Relaxed structures: Ga2Al6B8CN15

A second C atom was put on N sites at different distances from the first, in C-doped GaAl3B4N8. All runs used one cell of 32 atoms, in which the atoms and the lattice relaxed.

Ga2Al6B8CN15 (P1), spin-polarized, relaxed in r2SCAN:
32
Lattice="0.0003 5.6572 0.0001 1.3142 2.8286 -4.8513 -9.6887 1.4139 -0.0055" pbc="T T T"
N -1.704 4.246 -4.694
N -1.699 7.068 -4.694
N -4.317 5.658 -4.501
C -4.385 8.484 -4.437
Ga -8.606 5.656 -3.981
Ga 1.062 7.072 -3.97
B -1.457 2.832 -3.814
B -1.455 5.654 -3.826
N -6.7 5.656 -3.499
N -6.741 8.486 -3.48
N 0.036 2.834 -3.333
N 0.036 5.652 -3.333
B -4.069 5.657 -2.966
B -4.056 2.829 -2.918
B -6.339 4.241 -2.664
B -6.34 7.072 -2.659
N -2.51 2.829 -2.587
N -2.531 5.657 -2.613
N -4.812 4.253 -2.339
N -4.811 7.061 -2.338
Al -9.155 4.241 -1.587
Al -9.149 7.073 -1.588
Al -2.096 1.41 -1.486
Al -2.091 4.247 -1.486
N -7.336 4.227 -1.074
N -7.33 7.087 -1.079
N -0.346 1.411 -0.956
N -0.339 4.246 -0.953
Al -4.758 1.406 -0.464
Al -4.754 4.251 -0.464
B -7.08 2.83 -0.138
B -7.14 5.654 -0.116

Ga2Al6B8CN15 (P1), spin-polarized, relaxed in PBEsol (doubtful):
32
Lattice="0.0001 5.6284 0.0002 1.3051 2.814 -4.8477 -9.7072 1.407 -0.0284" pbc="T T T"
N -1.711 4.228 -4.692
N -1.705 7.029 -4.692
N -4.352 5.629 -4.499
C -4.405 8.44 -4.445
Ga -8.63 5.628 -3.995
Ga 1.061 7.035 -3.962
B -1.475 2.817 -3.823
B -1.474 5.626 -3.834
N -6.72 5.628 -3.513
N -6.752 8.442 -3.499
N 0.013 2.819 -3.333
N 0.013 5.624 -3.33
B -4.097 5.628 -2.963
B -4.072 2.815 -2.932
B -6.367 4.219 -2.663
B -6.366 7.037 -2.662
N -2.528 2.815 -2.606
N -2.553 5.628 -2.629
N -4.829 4.234 -2.352
N -4.828 7.022 -2.351
Al -9.167 4.217 -1.615
Al -9.16 7.039 -1.614
Al -2.101 1.404 -1.494
Al -2.091 4.225 -1.494
N -7.338 4.199 -1.11
N -7.334 7.057 -1.111
N -0.35 1.405 -0.949
N -0.337 4.223 -0.947
Al -4.76 1.394 -0.473
Al -4.754 4.234 -0.473
B -7.1 2.815 -0.158
B -7.148 5.627 -0.128

GaAl3B4CN7 (P1), close pair, relaxed in r2SCAN:
32
Lattice="-0.099 6.057 -0.1031 1.1716 3.0951 -5.0383 -9.3202 1.6797 -0.1201" pbc="T T T"
B -5.718 5.834 -4.896
N -1.844 7.531 -4.893
N -4.278 6.029 -4.629
C -4.798 9.154 -4.497
Ga -8.26 9.402 -4.463
Ga 0.877 4.739 -4.299
B -1.434 3.047 -4.096
N -6.569 6.679 -4.111
B -1.455 6.502 -3.877
N 0.057 3.145 -3.651
N -0.012 6.269 -3.601
C -6.361 9.318 -3.609
B -5.986 7.794 -3.357
B -3.859 2.74 -3.112
B -3.991 6.1 -3.059
N -2.453 6.096 -2.834
N -2.465 2.982 -2.733
B -6.059 4.558 -2.484
N -4.7 7.635 -2.529
N -4.675 5.011 -2.173
Al -8.924 4.845 -1.961
Al -8.963 7.837 -1.884
Al -2.267 4.573 -1.664
N -7.109 5.18 -1.687
Al -2.115 1.499 -1.542
N -0.465 4.629 -1.181
N -0.34 1.65 -1.135
N -7.326 7.729 -0.972
B -6.874 6.331 -0.766
Al -4.747 1.438 -0.449
Al -4.822 4.559 -0.354
N -3.045 0.986 -0.051

GaAl3B4CN7 (P1), close pair, relaxed in PBEsol (doubtful: this method may have relaxed the cell to another structure than the given one):
32
Lattice="-0.0023 5.7582 -0.0025 1.1963 2.8807 -4.8727 -9.4312 1.4434 -0.17" pbc="T T T"
B -5.703 5.751 -4.982
N -1.782 4.282 -4.723
N -1.8 7.221 -4.732
N -4.311 5.759 -4.498
Ga -8.304 8.644 -4.3
C -4.674 8.643 -4.341
Ga -8.43 5.763 -4.235
B -1.478 2.858 -3.89
B -1.49 5.787 -3.88
N -6.566 5.767 -3.67
C -6.268 8.648 -3.677
N 0.034 2.844 -3.462
N 0.024 5.796 -3.474
B -4.01 2.857 -2.895
B -4.014 5.762 -2.935
B -6.181 4.344 -2.747
N -2.477 5.763 -2.664
B -6.182 7.195 -2.748
N -2.492 2.868 -2.645
N -4.694 4.414 -2.283
N -4.692 7.134 -2.287
Al -8.939 4.311 -1.873
Al -8.944 7.214 -1.881
Al -2.114 1.43 -1.522
Al -2.132 4.323 -1.538
N -7.123 4.376 -1.367
N -7.126 7.163 -1.359
N -0.351 4.32 -1.084
N -0.335 1.44 -1.031
B -6.945 5.764 -0.608
Al -4.779 1.403 -0.377
Al -4.8 4.358 -0.388

GaAl3B4CN7 (P1), middle pair, relaxed in r2SCAN:
32
Lattice="-0.1417 6.2925 0.156 1.2376 2.9797 -5.01 -9.1759 1.8142 0.1684" pbc="T T T"
C -2.215 3.794 -4.884
N -1.676 7.195 -4.834
B -5.469 10.107 -4.455
N -4.138 6.385 -4.397
C -3.954 9.576 -4.323
Ga 0.891 4.77 -4.097
Ga 0.831 7.843 -4.041
N -6.479 7.102 -3.815
B -1.402 3.273 -3.676
B -1.396 6.485 -3.635
N 0.08 3.138 -3.422
N -6.416 9.679 -3.346
N 0.041 6.296 -3.232
B -5.955 8.211 -3.086
B -3.646 2.791 -3.035
B -3.846 5.868 -3.038
N -2.429 6.067 -2.571
N -2.299 2.916 -2.498
B -5.969 4.36 -2.29
N -4.715 5.085 -2.151
N -4.767 8.278 -2.224
Al -2.05 4.496 -1.414
Al -8.707 4.794 -1.386
Al -2.419 7.555 -1.3
N -6.917 4.346 -1.211
Al -8.772 8.086 -1.21
N -0.49 1.446 -0.958
N -0.262 4.598 -0.918
Al -4.948 1.997 -0.578
N -6.963 1.898 -0.493
Al -4.579 4.947 -0.222
B -6.803 3.501 0.105

GaAl3B4CN7 (P1), middle pair, relaxed in PBEsol:
32
Lattice="-0.1433 6.287 0.1446 1.2356 2.986 -5.019 -9.1773 1.8147 0.1628" pbc="T T T"
C -2.236 3.789 -4.889
N -1.687 7.194 -4.852
B -5.456 10.11 -4.475
N -4.149 6.397 -4.401
C -3.941 9.605 -4.34
Ga 0.882 4.773 -4.109
Ga 0.835 7.846 -4.059
N -6.488 7.1 -3.841
B -1.401 3.268 -3.687
B -1.402 6.483 -3.649
N 0.08 3.14 -3.43
N -6.412 9.675 -3.368
N 0.036 6.301 -3.249
B -5.962 8.209 -3.112
B -3.647 2.803 -3.043
B -3.85 5.872 -3.049
N -2.432 6.063 -2.591
N -2.296 2.914 -2.51
B -5.968 4.351 -2.304
N -4.765 8.265 -2.254
N -4.718 5.085 -2.164
Al -2.053 4.501 -1.426
Al -8.707 4.792 -1.392
Al -2.437 7.551 -1.31
N -6.911 4.336 -1.217
Al -8.771 8.091 -1.23
N -0.501 1.446 -0.961
N -0.258 4.6 -0.927
Al -4.938 2.022 -0.591
N -6.961 1.911 -0.486
Al -4.593 4.948 -0.231
B -6.812 3.477 0.096

GaAl3B4CN7 (P1), far pair, relaxed in r2SCAN:
32
Lattice="-0.0004 5.5823 0 1.6125 2.791 -4.9957 -10.0684 1.3963 0.4812" pbc="T T T"
N -1.52 4.201 -4.713
N -1.519 6.966 -4.717
N -4.215 5.583 -4.55
C -4.244 8.371 -4.51
Ga 1.25 4.187 -3.907
B -1.298 2.784 -3.795
B -1.294 5.589 -3.819
Ga -8.761 8.374 -3.393
N 0.159 2.783 -3.255
N 0.156 5.59 -3.252
B -3.948 2.796 -2.956
B -3.99 5.579 -2.956
C -6.919 5.583 -2.87
N -6.859 8.374 -2.835
B -6.21 4.127 -2.7
B -6.211 7.038 -2.694
N -2.431 2.797 -2.577
N -2.476 5.579 -2.589
N -4.745 4.181 -2.334
N -4.743 6.984 -2.329
Al -2.163 1.395 -1.392
Al 0.449 2.784 -1.448
Al -2.131 4.189 -1.377
Al 0.455 5.588 -1.447
N -0.455 1.392 -0.785
N -0.408 4.188 -0.751
Al -4.859 1.386 -0.357
N -7.849 4.167 -0.39
Al -4.857 4.197 -0.363
N -7.843 6.998 -0.393
B -7.249 2.791 -0.067
B -7.258 5.582 -0.09

GaAl3B4CN7 (P1), far pair, relaxed in PBEsol (doubtful: this method may have relaxed the cell to another structure than the given one):
32
Lattice="-0.0002 5.5831 0.0007 1.4476 2.7909 -4.9877 -9.8675 1.3962 0.213" pbc="T T T"
N -1.642 4.193 -4.773
N -1.637 6.973 -4.777
N -4.295 5.585 -4.527
C -4.359 8.371 -4.487
B -1.393 2.788 -3.875
B -1.395 5.586 -3.887
Ga -8.673 5.583 -3.825
Ga -8.673 8.374 -3.813
N 0.089 2.79 -3.369
N 0.085 5.583 -3.366
C -6.773 5.584 -3.307
N -6.733 8.375 -3.331
B -3.979 2.795 -2.963
B -4.008 5.58 -2.991
B -6.193 4.165 -2.852
B -6.193 7.002 -2.848
N -2.497 5.581 -2.659
N -2.464 2.795 -2.641
N -4.76 4.178 -2.364
N -4.759 6.989 -2.36
Al -2.142 1.394 -1.464
Al -2.116 4.19 -1.458
Al -9.365 4.178 -1.36
Al -9.358 6.986 -1.359
N -0.422 1.392 -0.911
N -0.379 4.188 -0.891
N -7.636 4.164 -0.648
N -7.63 7.002 -0.649
Al -4.843 1.386 -0.428
Al -4.838 4.199 -0.432
B -7.231 2.792 0.003
B -7.287 5.582 0.04
